Relaxed structures: InSb

One point defect at a time was put into InSb: In vacancy (site 1 of 2); In vacancy (site 2 of 2). The perfect cell has 24 atoms. Its lattice was held, and the atoms relaxed.

A neutral In vacancy (site 1 of 2) in InSb (Cmcm), 24-atom cell, relaxed in PBEsol (VASP):
23
Lattice="0 6.0221 0 0 0 -6.2357 -17.2759 3.0111 3.1178" pbc="T T T"
Sb -1.327 2.983 -3.796
Sb -7.271 3.019 -3.716
In -7.324 6.029 -3.731
In -1.499 5.991 -3.692
In -12.96 2.993 -3.301
Sb -4.393 6.019 -2.854
In -4.256 3.007 -2.778
Sb -15.945 3.158 -2.546
Sb -9.976 3.158 -2.546
In -15.443 6.21 -2.332
In -10.478 6.21 -2.332
Sb -7.318 5.994 -0.679
In -7.146 2.98 -0.574
In -1.32 3.018 -0.613
Sb -1.374 6.03 -0.598
Sb -12.96 8.02 -0.049
Sb -4.252 3.008 0.264
In -4.389 6.018 0.34
In -15.642 3.143 0.579
In -10.279 3.143 0.579
Sb -15.967 6.097 0.66
Sb -9.954 6.097 0.66
Sb -12.96 5.99 2.217

A neutral In vacancy (site 2 of 2) in InSb (Cmcm), 24-atom cell, relaxed in PBEsol (VASP):
23
Lattice="0 6.0221 0 0 0 -6.2357 -17.2759 3.0111 3.1178" pbc="T T T"
Sb -1.329 3.084 -3.509
In -1.432 6.095 -3.549
In -12.86 3.108 -3.326
In -7.258 6.086 -3.32
Sb -12.86 6.097 -3.189
Sb -7.511 3.087 -3.142
In -4.468 3.063 -2.718
Sb -4.31 6.078 -2.664
In -15.744 6.097 -2.318
Sb -15.904 3.084 -2.238
In -10.121 7.479 -1.935
In -1.523 3.088 -0.404
Sb -1.298 6.099 -0.44
Sb -12.797 3.094 -0.259
Sb -7.399 6.077 -0.181
In -7.349 3.071 -0.112
In -12.899 6.093 -0.131
Sb -4.384 3.063 0.397
In -4.345 6.078 0.494
Sb -15.894 6.105 0.813
In -15.629 3.094 0.883
Sb -10.058 6.118 1.173
Sb -10.16 3.117 1.323
